Relaxed structures: HfZrMo4N6

Biaxial strain was applied to HfZrMo4N6 in the (0001) plane. Positive strain is tensile. The atoms and the rest of the lattice relaxed, so that the only stress is the imposed one.

HfZrMo4N6 (P3m1), -0.8% biaxial strain in the (0001) plane, relaxed in PBE (VASP):
{"group": "P3m1", "cell": {"a": 2.905, "c": 17.418}, "sites": [["Hf", "1a", 0, 0, 0.4975], ["Mo", "1a", 0, 0, 0.0047], ["Mo", "1a", 0, 0, 0.1672], ["Mo", "1a", 0, 0, 0.3294], ["Mo", "1a", 0, 0, 0.6656], ["N", "1b", "1/3", "2/3", 0.248], ["N", "1b", "1/3", "2/3", 0.5837], ["N", "1b", "1/3", "2/3", 0.9261], ["N", "1c", "2/3", "1/3", 0.0872], ["N", "1c", "2/3", "1/3", 0.4104], ["N", "1c", "2/3", "1/3", 0.7451], ["Zr", "1a", 0, 0, 0.8351]]}

HfZrMo4N6 (P3m1), +0.8% biaxial strain in the (0001) plane, relaxed in PBE (VASP):
{"group": "P3m1", "cell": {"a": 2.952, "c": 17.268}, "sites": [["Hf", "1a", 0, 0, 0.4974], ["Mo", "1a", 0, 0, 0.005], ["Mo", "1a", 0, 0, 0.1672], ["Mo", "1a", 0, 0, 0.3291], ["Mo", "1a", 0, 0, 0.6656], ["N", "1b", "1/3", "2/3", 0.248], ["N", "1b", "1/3", "2/3", 0.5831], ["N", "1b", "1/3", "2/3", 0.9256], ["N", "1c", "2/3", "1/3", 0.0873], ["N", "1c", "2/3", "1/3", 0.4111], ["N", "1c", "2/3", "1/3", 0.7454], ["Zr", "1a", 0, 0, 0.8352]]}

HfZrMo4N6 (P3m1), +1.6% biaxial strain in the (0001) plane, relaxed in PBE (VASP):
{"group": "P3m1", "cell": {"a": 2.975, "c": 17.188}, "sites": [["Hf", "1a", 0, 0, 0.4972], ["Mo", "1a", 0, 0, 0.0052], ["Mo", "1a", 0, 0, 0.1672], ["Mo", "1a", 0, 0, 0.3288], ["Mo", "1a", 0, 0, 0.6657], ["N", "1b", "1/3", "2/3", 0.248], ["N", "1b", "1/3", "2/3", 0.5827], ["N", "1b", "1/3", "2/3", 0.9254], ["N", "1c", "2/3", "1/3", 0.0874], ["N", "1c", "2/3", "1/3", 0.4115], ["N", "1c", "2/3", "1/3", 0.7456], ["Zr", "1a", 0, 0, 0.8353]]}

HfZrMo4N6 (P3m1), +1.6% biaxial strain in the (0001) plane, other dimensions held, relaxed in PBE (VASP):
{"group": "P3m1", "cell": {"a": 2.975, "c": 17.343}, "sites": [["Hf", "1a", 0, 0, 0.4973], ["Mo", "1a", 0, 0, 0.0051], ["Mo", "1a", 0, 0, 0.1672], ["Mo", "1a", 0, 0, 0.3289], ["Mo", "1a", 0, 0, 0.6656], ["N", "1b", "1/3", "2/3", 0.248], ["N", "1b", "1/3", "2/3", 0.5829], ["N", "1b", "1/3", "2/3", 0.9257], ["N", "1c", "2/3", "1/3", 0.0875], ["N", "1c", "2/3", "1/3", 0.4112], ["N", "1c", "2/3", "1/3", 0.7454], ["Zr", "1a", 0, 0, 0.8352]]}
